Relaxed structures: InHSe

Superlattices of InHSe and InHS were built with (001) interfaces. Each has n planes of Se and then n of S, and n was varied. Indices refer to the conventional cell of the ordered crystal (P-1). Each stands free: its atoms and lattice relaxed, so the two kinds of layer share one in-plane lattice. The two pure crystals are given unstrained, in the same structure.

InHSe (P-1), relaxed in HSE06+D3 (VASP):
{"group": "P-1", "cell": {"a": 4.03, "b": 4.031, "c": 10.765, "alpha": 90.05, "beta": 90.75, "gamma": 119.99}, "sites": [["H", "2i", 0.1064, 0.5503, 0.0037], ["In", "2i", 0.0062, 0.5033, 0.6295], ["Se", "2i", 0.3452, 0.173, 0.7456]]}

InHSe (P-1), relaxed in LDA (SIESTA) (doubtful: it relaxed to a cell whose proportions differ from the given one's by over 8%):
{"group": "P-1", "cell": {"a": 3.997, "b": 3.998, "c": 9.673, "alpha": 88.84, "beta": 89.85, "gamma": 60.04}, "sites": [["H", "2i", 0.4384, 0.1142, 0.9908], ["In", "2i", 0.4972, 0.007, 0.3583], ["Se", "2i", 0.1728, 0.651, 0.7744]]}

In2H2SeS (P1), 1 + 1 superlattice, relaxed in HSE06+D3 (VASP):
6
Lattice="1.9762 -3.4233 -0.0004 -3.9527 0.0011 0.0013 -0.1664 -0.0821 -10.5951" pbc="T T T"
Se -1.081 -2.897 -7.908
In -3.057 -1.756 -6.615
In 0.901 -1.755 -3.826
S -1.075 -0.614 -2.716
H -2.637 -1.51 -0.118
H 0.688 -1.899 -0.005

In2H2SeS (P1), 1 + 1 superlattice, relaxed in rev-vdW-DF2 (VASP):
6
Lattice="1.9835 -3.4374 -0.0002 -3.9695 -0.0001 0.0011 -0.1674 -0.0821 -10.5507" pbc="T T T"
H 0.524 -1.994 -10.545
Se -1.086 -2.909 -7.931
In -3.071 -1.763 -6.598
In 0.903 -1.76 -3.798
S -1.081 -0.615 -2.65
H -2.649 -1.517 -0.126

In2H2SeS (P1), 1 + 1 superlattice, relaxed in r2SCAN+D3(BJ) (VASP):
6
Lattice="1.9721 -3.4176 -0.0005 -3.9462 0.0002 0.0048 -0.1566 -0.077 -10.36" pbc="T T T"
Se -1.077 -2.892 -7.802
In -3.048 -1.752 -6.494
In 0.905 -1.748 -3.712
S -1.067 -0.608 -2.584
H -2.636 -1.509 -0.117
H 0.687 -1.897 0.001

In2H2SeS (P1), 1 + 1 superlattice, relaxed in LDA (SIESTA) (doubtful: it relaxed to a cell whose proportions differ from the given one's by over 8%):
6
Lattice="1.9596 -3.3911 -0.0124 -3.9191 0.0013 -0.0037 -0.1779 -0.126 -9.6279" pbc="T T T"
H 0.456 -1.961 -9.592
Se -1.078 -2.885 -7.451
In -3.039 -1.762 -6.121
In 0.886 -1.767 -3.374
S -1.074 -0.642 -2.221
H -2.564 -1.531 -0.173

In2H2SeS (P-1), 2 + 2 superlattice, relaxed in rev-vdW-DF2 (VASP):
{"group": "P-1", "cell": {"a": 3.969, "b": 3.969, "c": 21.127, "alpha": 89.1, "beta": 89.94, "gamma": 60.01}, "sites": [["H", "2i", 0.4425, 0.1087, 0.4973], ["H", "2i", 0.4429, 0.1073, 0.9961], ["In", "2i", 0.4942, 0.0129, 0.6778], ["In", "2i", 0.5, 0.0001, 0.8104], ["S", "2i", 0.1751, 0.6477, 0.3764], ["Se", "2i", 0.1697, 0.6598, 0.8735]]}

In2H2SeS (P-1), 2 + 2 superlattice, relaxed in r2SCAN+D3(BJ) (VASP):
{"group": "P-1", "cell": {"a": 3.946, "b": 3.946, "c": 20.727, "alpha": 89.19, "beta": 89.94, "gamma": 60.01}, "sites": [["H", "2i", 0.443, 0.1064, 0.996], ["H", "2i", 0.4432, 0.1081, 0.4976], ["In", "2i", 0.4946, 0.0123, 0.6765], ["In", "2i", 0.4997, 0.0006, 0.8109], ["S", "2i", 0.1744, 0.6491, 0.3778], ["Se", "2i", 0.1691, 0.6611, 0.874]]}

In2H2SeS (P-1), 2 + 2 superlattice, relaxed in LDA (SIESTA) (doubtful: it relaxed to a cell whose proportions differ from the given one's by over 8%):
{"group": "P-1", "cell": {"a": 3.915, "b": 3.917, "c": 19.243, "alpha": 89.57, "beta": 88.55, "gamma": 60.08}, "sites": [["H", "2i", 0.1136, 0.4246, 0.4946], ["H", "2i", 0.1139, 0.4288, 0.9942], ["In", "2i", 0.0017, 0.4997, 0.1859], ["In", "2i", 0.0157, 0.4963, 0.6715], ["S", "2i", 0.3577, 0.8281, 0.6118], ["Se", "2i", 0.3451, 0.8311, 0.1168]]}

InHS (P-1), relaxed in HSE06+D3 (VASP):
{"group": "P-1", "cell": {"a": 3.874, "b": 3.874, "c": 10.467, "alpha": 90.06, "beta": 90.83, "gamma": 120.0}, "sites": [["H", "2i", 0.1105, 0.5525, 0.0044], ["In", "2i", 0.0066, 0.5036, 0.6334], ["S", "2i", 0.346, 0.1736, 0.7437]]}

InHS (P-1), relaxed in rev-vdW-DF2 (VASP):
{"group": "P-1", "cell": {"a": 3.887, "b": 3.888, "c": 10.442, "alpha": 89.08, "beta": 89.94, "gamma": 60.01}, "sites": [["H", "2i", 0.4417, 0.1107, 0.9941], ["In", "2i", 0.497, 0.0066, 0.3658], ["S", "2i", 0.1726, 0.6534, 0.7485]]}

InHS (P-1), relaxed in r2SCAN+D3(BJ) (VASP):
{"group": "P-1", "cell": {"a": 3.868, "b": 3.868, "c": 10.268, "alpha": 89.12, "beta": 89.94, "gamma": 60.02}, "sites": [["H", "2i", 0.4418, 0.1099, 0.9944], ["In", "2i", 0.4971, 0.0066, 0.3641], ["S", "2i", 0.1723, 0.6539, 0.7498]]}
